Relaxed structures: PdP2S6

Sheets with different numbers of (001) layers were taken from layered PdP2S6, stacked as in the bulk. Indices refer to the conventional cell of the ordered crystal (C2). Each sheet stands free in vacuum, and its atoms and in-plane lattice relaxed.

PdP2S6 (C2), relaxed in rVV10 (our DFT code):
{"group": "C2", "cell": {"a": 5.867, "b": 10.167, "c": 6.735, "beta": 106.02}, "sites": [["P", "4c", 0.054, 0.6666, 0.1701], ["Pd", "2a", 0, 0.9998, 0], ["S", "4c", 0.2368, 0.8394, 0.251], ["S", "4c", 0.2389, 0.1599, 0.2476], ["S", "4c", 0.2416, 0.0008, 0.7511]]}

PdP2S6 (C2), relaxed in r2SCAN+D3(BJ) (our DFT code):
{"group": "C2", "cell": {"a": 5.789, "b": 10.027, "c": 6.69, "beta": 106.15}, "sites": [["P", "4c", 0.0543, 0.6666, 0.1682], ["Pd", "2a", 0, 0.9998, 0], ["S", "4c", 0.2359, 0.8401, 0.2472], ["S", "4c", 0.2393, 0.159, 0.2446], ["S", "4c", 0.2403, 0.0011, 0.7549]]}

A sheet of PdP2S6 (C2), 1 layer, relaxed in HSE06+D3 (VASP):
9
Lattice="5.773 0 0 -2.8865 4.9996 0 0 0 16.2497" pbc="T T F"
S 0.884 1.592 6.546
S -1.95 3.438 6.546
S 1.066 4.969 6.546
P 0 3.333 7.052
Pd 0 0 8.125
P 0 3.333 9.198
S -0.884 1.592 9.704
S 1.95 3.438 9.704
S -1.066 4.969 9.704

A sheet of PdP2S6 (C2), 1 layer, relaxed in rVV10 (our DFT code):
9
Lattice="5.8712 0 0 -2.9356 5.0848 0 0 0 16.2497" pbc="T T F"
S 0.921 1.633 6.506
S -1.982 3.471 6.506
S 1.061 5.066 6.506
P 0 3.39 7.025
Pd 0 0 8.125
P 0 3.39 9.225
S -0.921 1.633 9.744
S 1.982 3.471 9.744
S -1.061 5.066 9.744

A sheet of PdP2S6 (C2), 1 layer, relaxed in r2SCAN+D3(BJ) (our DFT code):
9
Lattice="5.7982 0 0 -2.8991 5.0214 0 0 0 16.2497" pbc="T T F"
S 0.905 1.608 6.54
S -1.959 3.434 6.54
S 1.054 5.001 6.54
P 0 3.348 7.045
Pd 0 0 8.125
P 0 3.348 9.205
S -0.905 1.608 9.709
S 1.959 3.434 9.709
S -1.054 5.001 9.709

A sheet of PdP2S6 (C2), 2 layers, relaxed in HSE06+D3 (VASP):
18
Lattice="5.7672 0 0 -2.8836 4.9944 0 0 0 22.7231" pbc="T T F"
S 0.89 1.59 6.46
S -1.945 3.433 6.461
S 1.068 4.966 6.46
P 0.004 3.33 6.969
Pd 0.006 0.001 8.038
P 0.003 3.331 9.115
S -0.881 1.59 9.62
S 1.957 3.427 9.609
S -1.058 4.971 9.614
S 2.707 1.59 13.103
S -0.131 3.427 13.114
S 2.884 4.971 13.109
P 1.823 3.331 13.608
Pd 1.82 0.001 14.685
P 1.822 3.33 15.754
S 0.936 1.59 16.263
S 3.771 3.433 16.262
S 0.758 4.966 16.263

A sheet of PdP2S6 (C2), 2 layers, relaxed in rVV10 (our DFT code):
18
Lattice="5.8678 0 0 -2.9339 5.0831 0 0 0 22.7231" pbc="T T F"
S 0.908 1.633 6.492
S -1.997 3.468 6.496
S 1.043 5.066 6.496
P -0.014 3.388 7.017
Pd 5.857 0.001 8.109
P -0.014 3.391 9.218
S -0.935 1.631 9.738
S 1.977 3.46 9.719
S -1.07 5.074 9.726
S 2.793 1.631 12.985
S -0.119 3.46 13.004
S 2.928 5.074 12.997
P 1.872 3.391 13.506
Pd 1.869 0.001 14.614
P 1.872 3.388 15.707
S 0.95 1.633 16.231
S 3.855 3.468 16.227
S 0.814 5.066 16.227

A sheet of PdP2S6 (C2), 2 layers, relaxed in r2SCAN+D3(BJ) (our DFT code):
18
Lattice="5.7929 0 0 -2.8965 5.0174 0 0 0 22.7231" pbc="T T F"
S 0.897 1.607 6.551
S -1.968 3.428 6.555
S 1.042 4.998 6.553
P -0.009 3.344 7.061
Pd 5.786 0.001 8.133
P -0.011 3.347 9.222
S -0.914 1.605 9.725
S 1.955 3.425 9.712
S -1.06 5.006 9.713
S 2.748 1.605 12.998
S -0.121 3.425 13.011
S 2.894 5.006 13.01
P 1.845 3.347 13.501
Pd 1.841 0.001 14.59
P 1.843 3.344 15.662
S 0.937 1.607 16.172
S 3.802 3.428 16.168
S 0.793 4.998 16.17

A sheet of PdP2S6 (C2), 3 layers, relaxed in HSE06+D3 (VASP):
27
Lattice="5.7647 0 0 -2.8823 4.992 0 0 0 29.1966" pbc="T T F"
S 0.874 1.59 6.381
S -1.961 3.431 6.383
S 1.052 4.965 6.382
P -0.011 3.328 6.891
Pd 5.755 0.002 7.96
P -0.013 3.33 9.037
S -0.897 1.589 9.542
S 1.941 3.426 9.531
S -1.072 4.971 9.535
S 2.712 1.588 13.018
S -0.128 3.424 13.03
S 2.887 4.967 13.023
P 1.827 3.328 13.525
Pd 1.825 0 14.598
P 1.823 3.328 15.671
S 0.939 1.588 16.178
S 3.778 3.424 16.167
S 0.764 4.967 16.173
S 4.547 1.589 19.654
S 1.709 3.426 19.665
S -1.042 4.971 19.661
P 3.663 3.33 20.16
Pd 3.66 0.002 21.237
P 3.662 3.328 22.306
S 2.776 1.59 22.815
S -0.153 3.431 22.813
S 2.599 4.965 22.815

A sheet of PdP2S6 (C2), 3 layers, relaxed in rVV10 (our DFT code):
27
Lattice="5.8671 0 0 -2.9335 5.0829 0 0 0 29.1966" pbc="T T F"
S 0.906 1.634 6.49
S -1.999 3.468 6.494
S 1.042 5.066 6.493
P -0.016 3.389 7.014
Pd 5.854 0.002 8.107
P -0.016 3.391 9.215
S -0.937 1.632 9.736
S 1.976 3.46 9.716
S -1.071 5.075 9.724
S 2.78 1.63 12.973
S -0.134 3.456 12.995
S 2.911 5.073 12.987
P 1.858 3.388 13.497
Pd 1.858 0.001 14.598
P 1.857 3.388 15.699
S 0.935 1.63 16.224
S 3.85 3.456 16.202
S 0.805 5.073 16.209
S 4.652 1.632 19.461
S 1.74 3.46 19.48
S -1.08 5.075 19.472
P 3.731 3.391 19.981
Pd 3.728 0.002 21.09
P 3.731 3.389 22.182
S 2.809 1.634 22.707
S -0.153 3.468 22.703
S 2.673 5.066 22.703

A sheet of PdP2S6 (C2), 3 layers, relaxed in r2SCAN+D3(BJ) (our DFT code):
27
Lattice="5.7908 0 0 -2.8954 5.0156 0 0 0 29.1966" pbc="T T F"
S 0.889 1.607 6.564
S -1.976 3.427 6.567
S 1.033 4.997 6.566
P -0.017 3.343 7.074
Pd 5.776 0.002 8.146
P -0.019 3.346 9.235
S -0.922 1.605 9.738
S 1.947 3.424 9.725
S -1.068 5.005 9.727
S 2.74 1.604 13.01
S -0.13 3.421 13.026
S 2.882 5.003 13.023
P 1.835 3.343 13.517
Pd 1.834 0 14.598
P 1.832 3.343 15.679
S 0.927 1.604 16.187
S 3.797 3.421 16.171
S 0.785 5.003 16.174
S 4.589 1.605 19.459
S 1.72 3.424 19.471
S -1.056 5.005 19.47
P 3.686 3.346 19.961
Pd 3.682 0.002 21.05
P 3.684 3.343 22.123
S 2.778 1.607 22.633
S -0.148 3.427 22.629
S 2.634 4.997 22.631
